Relaxed structures: Cd3TeO6

Biaxial strain was applied to Cd3TeO6 in the (001) plane. Positive strain is tensile. Indices refer to the conventional cell of the ordered crystal (P21/c). The atoms and the rest of the lattice relaxed, so that the only stress is the imposed one.

Cd3TeO6 (P21/c), -1% biaxial strain in the (001) plane, relaxed in PBEsol (VASP):
{"group": "P2_1/c", "cell": {"a": 5.461, "b": 5.607, "c": 9.798, "beta": 123.36}, "sites": [["Cd", "2d", 0.5, 0, 0.5], ["Cd", "4e", 0.2402, 0.0497, 0.7562], ["O", "4e", 0.0877, 0.2185, 0.4178], ["O", "4e", 0.2322, 0.6813, 0.4433], ["O", "4e", 0.3436, 0.0705, 0.2195], ["Te", "2a", 0, 0, 0]]}

Cd3TeO6 (P21/c), +1% biaxial strain in the (001) plane, relaxed in PBEsol (VASP):
{"group": "P2_1/c", "cell": {"a": 5.571, "b": 5.721, "c": 9.701, "beta": 124.75}, "sites": [["Cd", "2d", 0.5, 0, 0.5], ["Cd", "4e", 0.2707, 0.0451, 0.7605], ["O", "4e", 0.1059, 0.0778, 0.2255], ["O", "4e", 0.2483, 0.7215, 0.0829], ["O", "4e", 0.3381, 0.1742, 0.0472], ["Te", "2a", 0, 0, 0]]}

Cd3TeO6 (P21/c), +2% biaxial strain in the (001) plane, relaxed in PBEsol (VASP):
{"group": "P2_1/c", "cell": {"a": 5.626, "b": 5.777, "c": 9.641, "beta": 125.15}, "sites": [["Cd", "2d", 0.5, 0, 0.5], ["Cd", "4e", 0.269, 0.0432, 0.7619], ["O", "4e", 0.1106, 0.0805, 0.2281], ["O", "4e", 0.2452, 0.7224, 0.0827], ["O", "4e", 0.3354, 0.1704, 0.0437], ["Te", "2a", 0, 0, 0]]}

Cd3TeO6 (P21/c), +2% biaxial strain in the (001) plane, other dimensions held, relaxed in PBEsol (VASP):
{"group": "P2_1/c", "cell": {"a": 5.626, "b": 5.777, "c": 9.834, "beta": 124.85}, "sites": [["Cd", "2d", 0.5, 0, 0.5], ["Cd", "4e", 0.2582, 0.0395, 0.7642], ["O", "4e", 0.0779, 0.2239, 0.4141], ["O", "4e", 0.2528, 0.671, 0.459], ["O", "4e", 0.338, 0.0841, 0.2236], ["Te", "2a", 0, 0, 0]]}
